Relaxed structures: MoTaAs3

A uniaxial stress strained MoTaAs3 along [100]. Positive strain is tensile. Indices refer to the conventional cell of the ordered crystal (C2/m). The atoms and the rest of the lattice relaxed, so that the only stress is the imposed one.

MoTaAs3 (C2/m), -1% uniaxial strain along [100], relaxed in PBE (VASP):
{"group": "C2/m", "cell": {"a": 13.36, "b": 3.358, "c": 9.731, "beta": 123.26}, "sites": [["As", "4i", 0.0897, 0.5, 0.3133], ["As", "4i", 0.1032, 0, 0.628], ["As", "4i", 0.1259, 0, 0.0524], ["Mo", "4i", 0.249, 0.5, 0.6247], ["Ta", "4i", 0.1479, 0.5, 0.8641]]}

MoTaAs3 (C2/m), -0.5% uniaxial strain along [100], relaxed in PBE (VASP):
{"group": "C2/m", "cell": {"a": 13.427, "b": 3.349, "c": 9.752, "beta": 123.48}, "sites": [["As", "4i", 0.0897, 0.5, 0.3132], ["As", "4i", 0.1034, 0, 0.6276], ["As", "4i", 0.1264, 0, 0.0524], ["Mo", "4i", 0.2491, 0.5, 0.6247], ["Ta", "4i", 0.1479, 0.5, 0.8639]]}

MoTaAs3 (C2/m), +0.5% uniaxial strain along [100], relaxed in PBE (VASP):
{"group": "C2/m", "cell": {"a": 13.562, "b": 3.331, "c": 9.795, "beta": 123.92}, "sites": [["As", "4i", 0.0897, 0.5, 0.3134], ["As", "4i", 0.1037, 0, 0.6269], ["As", "4i", 0.1274, 0, 0.0523], ["Mo", "4i", 0.2493, 0.5, 0.6249], ["Ta", "4i", 0.148, 0.5, 0.8636]]}

MoTaAs3 (C2/m), +1% uniaxial strain along [100], relaxed in PBE (VASP):
{"group": "C2/m", "cell": {"a": 13.63, "b": 3.322, "c": 9.819, "beta": 124.15}, "sites": [["As", "4i", 0.0897, 0.5, 0.3136], ["As", "4i", 0.1038, 0, 0.6265], ["As", "4i", 0.1279, 0, 0.0522], ["Mo", "4i", 0.2494, 0.5, 0.625], ["Ta", "4i", 0.148, 0.5, 0.8634]]}

MoTaAs3 (C2/m), +1% uniaxial strain along [100], other dimensions held, relaxed in PBE (VASP):
{"group": "C2/m", "cell": {"a": 13.63, "b": 3.34, "c": 9.803, "beta": 123.97}, "sites": [["As", "4i", 0.0902, 0.5, 0.3133], ["As", "4i", 0.1038, 0, 0.6267], ["As", "4i", 0.1289, 0, 0.0527], ["Mo", "4i", 0.2492, 0.5, 0.6249], ["Ta", "4i", 0.1476, 0.5, 0.8632]]}
